Computed properties of Y4CoPd (C2/c)

The starting structure is a calculated one from the Alexandria database (agm003744539).

Our DFT code relaxed the cell in r2SCAN, with our DFT code's soft PAW datasets, plane waves to 500 eV, Gaussian smearing of 0.1 eV. That geometry also served for the hybrid HSE06 (our DFT code). A copy was also relaxed with PBEsol (our DFT code) and the machine-learned potential SevenNet-l3i5.

Computing times, on virtual CPUs of a shared Intel Xeon server
Method | k-points | One run
r2SCAN (our DFT code) | 5×5×6 | 80 s on 4 CPUs
r2SCAN (VASP) | 5×5×6 | not given
PBEsol (our DFT code) | 5×5×6 | 73 s on 2 CPUs
r2SCAN+rVV10 (our DFT code) | 5×5×6 | 96 s on 2 CPUs
HSE06 (our DFT code) | 5×5×6 | 2.7 min on 8 CPUs
SevenNet-l3i5 | n/a | under 1 s on 1 CPU
One run is the wall time to compute the 12-atom cell from scratch, at fixed geometry with those k-points, plus any analysis of its bands, orbitals and charges, which differs between methods.

The properties listed below are for a state with no moment on Co. HSE06 tends to make a metal's bands too wide and its moments too large, so a GGA is often nearer to measurement. The density of states is a broadened average over interpolated bands, and can be 20% or more from the value at the Fermi level itself.

data_Y4CoPd
_symmetry_space_group_name_H-M 'C2/c'
_symmetry_Int_Tables_number 15
_cell_length_a 8.801
_cell_length_b 13.293
_cell_length_c 6.202
_cell_angle_alpha 90
_cell_angle_beta 123.76
_cell_angle_gamma 90
loop_
_atom_site_label
_atom_site_fract_x
_atom_site_fract_y
_atom_site_fract_z
Co1 0 0.0017 0.25
Y1 0.1255 0.179 0.6013
Y2 0.2869 0.0612 0.2126
Pd1 0 0.3641 0.25

Property | r2SCAN | HSE06 | PBEsol | SevenNet-l3i5
Formation energy (eV/atom) | −0.312 | n/a | −0.344 | −0.391
Volume per atom (Å³) | 25.13 | n/a | 24.07 | 24.87
Density of states within 0.4 eV of E_F (states/eV per atom) | 1.04 | 0.83 | 1.13 | n/a
Highest phonon at Γ (cm⁻¹) | n/a | n/a | 187 | 171

It has no band gap in r2SCAN. It has none in HSE06 either.

At 0 K, PBEsol finds almost no stiffness against one strain.